Relaxed structures: ScMo5

In ScMo5, every Sc atom was replaced by Y or Hf. Each began in the structure of ScMo5, and the atoms and the lattice relaxed within its symmetry.

ScMo5 (P4/mmm), relaxed in PBEsol (our DFT code):
{"group": "P4/mmm", "cell": {"a": 3.138, "c": 9.764}, "sites": [["Mo", "1d", 0.5, 0.5, 0.5], ["Mo", "2g", 0, 0, 0.3377], ["Mo", "2h", 0.5, 0.5, 0.1865], ["Sc", "1a", 0, 0, 0]]}

ScMo5 (P4/mmm), relaxed in vdW-DF-cx (VASP):
{"group": "P4/mmm", "cell": {"a": 3.143, "c": 9.771}, "sites": [["Mo", "1d", 0.5, 0.5, 0.5], ["Mo", "2g", 0, 0, 0.3377], ["Mo", "2h", 0.5, 0.5, 0.1861], ["Sc", "1a", 0, 0, 0]]}

ScMo5 (P4/mmm), relaxed in r2SCAN-L (VASP):
{"group": "P4/mmm", "cell": {"a": 3.175, "c": 9.878}, "sites": [["Mo", "1d", 0.5, 0.5, 0.5], ["Mo", "2g", 0, 0, 0.338], ["Mo", "2h", 0.5, 0.5, 0.1876], ["Sc", "1a", 0, 0, 0]]}

ScMo5 (P4/mmm), relaxed in TPSS (VASP):
{"group": "P4/mmm", "cell": {"a": 3.162, "c": 9.833}, "sites": [["Mo", "1d", 0.5, 0.5, 0.5], ["Mo", "2g", 0, 0, 0.338], ["Mo", "2h", 0.5, 0.5, 0.1863], ["Sc", "1a", 0, 0, 0]]}

ScMo5 (P4/mmm), relaxed in HSE06 (our DFT code):
{"group": "P4/mmm", "cell": {"a": 3.15, "c": 9.843}, "sites": [["Mo", "1d", 0.5, 0.5, 0.5], ["Mo", "2g", 0, 0, 0.3385], ["Mo", "2h", 0.5, 0.5, 0.191], ["Sc", "1a", 0, 0, 0]]}

ScMo5 (P4/mmm), relaxed in HISS+SOC (our DFT code):
{"group": "P4/mmm", "cell": {"a": 3.146, "c": 9.844}, "sites": [["Mo", "1d", 0.5, 0.5, 0.5], ["Mo", "2g", 0, 0, 0.3387], ["Mo", "2h", 0.5, 0.5, 0.192], ["Sc", "1a", 0, 0, 0]]}

YMo5 (P4/mmm), relaxed in r2SCAN (our DFT code):
{"group": "P4/mmm", "cell": {"a": 3.191, "c": 10.257}, "sites": [["Mo", "1d", 0.5, 0.5, 0.5], ["Mo", "2g", 0, 0, 0.3451], ["Mo", "2h", 0.5, 0.5, 0.2033], ["Y", "1a", 0, 0, 0]]}

YMo5 (P4/mmm), relaxed in PBEsol (our DFT code):
{"group": "P4/mmm", "cell": {"a": 3.165, "c": 10.147}, "sites": [["Mo", "1d", 0.5, 0.5, 0.5], ["Mo", "2g", 0, 0, 0.3445], ["Mo", "2h", 0.5, 0.5, 0.2009], ["Y", "1a", 0, 0, 0]]}

YMo5 (P4/mmm), relaxed in vdW-DF-cx (VASP):
{"group": "P4/mmm", "cell": {"a": 3.169, "c": 10.151}, "sites": [["Mo", "1d", 0.5, 0.5, 0.5], ["Mo", "2g", 0, 0, 0.3444], ["Mo", "2h", 0.5, 0.5, 0.2004], ["Y", "1a", 0, 0, 0]]}

YMo5 (P4/mmm), relaxed in TPSS (VASP):
{"group": "P4/mmm", "cell": {"a": 3.189, "c": 10.211}, "sites": [["Mo", "1d", 0.5, 0.5, 0.5], ["Mo", "2g", 0, 0, 0.3446], ["Mo", "2h", 0.5, 0.5, 0.2005], ["Y", "1a", 0, 0, 0]]}

YMo5 (P4/mmm), relaxed in HSE06 (our DFT code):
{"group": "P4/mmm", "cell": {"a": 3.175, "c": 10.207}, "sites": [["Mo", "1d", 0.5, 0.5, 0.5], ["Mo", "2g", 0, 0, 0.3449], ["Mo", "2h", 0.5, 0.5, 0.2039], ["Y", "1a", 0, 0, 0]]}

HfMo5 (P4/mmm), relaxed in r2SCAN (our DFT code):
{"group": "P4/mmm", "cell": {"a": 3.181, "c": 9.733}, "sites": [["Hf", "1a", 0, 0, 0], ["Mo", "1d", 0.5, 0.5, 0.5], ["Mo", "2g", 0, 0, 0.3373], ["Mo", "2h", 0.5, 0.5, 0.1819]]}

HfMo5 (P4/mmm), relaxed in vdW-DF-cx (VASP):
{"group": "P4/mmm", "cell": {"a": 3.163, "c": 9.659}, "sites": [["Hf", "1a", 0, 0, 0], ["Mo", "1d", 0.5, 0.5, 0.5], ["Mo", "2g", 0, 0, 0.3372], ["Mo", "2h", 0.5, 0.5, 0.1806]]}

HfMo5 (P4/mmm), relaxed in r2SCAN-L (VASP):
{"group": "P4/mmm", "cell": {"a": 3.193, "c": 9.76}, "sites": [["Hf", "1a", 0, 0, 0], ["Mo", "1d", 0.5, 0.5, 0.5], ["Mo", "2g", 0, 0, 0.3373], ["Mo", "2h", 0.5, 0.5, 0.1815]]}

HfMo5 (P4/mmm), relaxed in TPSS (VASP):
{"group": "P4/mmm", "cell": {"a": 3.181, "c": 9.71}, "sites": [["Hf", "1a", 0, 0, 0], ["Mo", "1d", 0.5, 0.5, 0.5], ["Mo", "2g", 0, 0, 0.3372], ["Mo", "2h", 0.5, 0.5, 0.1804]]}

HfMo5 (P4/mmm), relaxed in HSE06 (our DFT code):
{"group": "P4/mmm", "cell": {"a": 3.171, "c": 9.707}, "sites": [["Hf", "1a", 0, 0, 0], ["Mo", "1d", 0.5, 0.5, 0.5], ["Mo", "2g", 0, 0, 0.3377], ["Mo", "2h", 0.5, 0.5, 0.1842]]}

HfMo5 (P4/mmm), relaxed in HISS+SOC (our DFT code):
{"group": "P4/mmm", "cell": {"a": 3.167, "c": 9.692}, "sites": [["Hf", "1a", 0, 0, 0], ["Mo", "1d", 0.5, 0.5, 0.5], ["Mo", "2g", 0, 0, 0.3376], ["Mo", "2h", 0.5, 0.5, 0.185]]}

YMo5 (P4/mmm), held on the lattice of ScMo5, relaxed in r2SCAN (our DFT code):
{"group": "P4/mmm", "cell": {"a": 3.163, "c": 9.853}, "sites": [["Mo", "1d", 0.5, 0.5, 0.5], ["Mo", "2g", 0, 0, 0.3421], ["Mo", "2h", 0.5, 0.5, 0.1961], ["Y", "1a", 0, 0, 0]]}

YMo5 (P4/mmm), held on the lattice of ScMo5, relaxed in PBEsol (our DFT code):
{"group": "P4/mmm", "cell": {"a": 3.138, "c": 9.764}, "sites": [["Mo", "1d", 0.5, 0.5, 0.5], ["Mo", "2g", 0, 0, 0.3417], ["Mo", "2h", 0.5, 0.5, 0.194], ["Y", "1a", 0, 0, 0]]}

YMo5 (P4/mmm), held on the lattice of ScMo5, relaxed in vdW-DF-cx (VASP):
{"group": "P4/mmm", "cell": {"a": 3.143, "c": 9.771}, "sites": [["Mo", "1d", 0.5, 0.5, 0.5], ["Mo", "2g", 0, 0, 0.3417], ["Mo", "2h", 0.5, 0.5, 0.1937], ["Y", "1a", 0, 0, 0]]}

YMo5 (P4/mmm), held on the lattice of ScMo5, relaxed in TPSS (VASP):
{"group": "P4/mmm", "cell": {"a": 3.162, "c": 9.832}, "sites": [["Mo", "1d", 0.5, 0.5, 0.5], ["Mo", "2g", 0, 0, 0.3419], ["Mo", "2h", 0.5, 0.5, 0.1939], ["Y", "1a", 0, 0, 0]]}

YMo5 (P4/mmm), held on the lattice of ScMo5, relaxed in HSE06 (our DFT code):
{"group": "P4/mmm", "cell": {"a": 3.15, "c": 9.843}, "sites": [["Mo", "1d", 0.5, 0.5, 0.5], ["Mo", "2g", 0, 0, 0.3422], ["Mo", "2h", 0.5, 0.5, 0.1978], ["Y", "1a", 0, 0, 0]]}
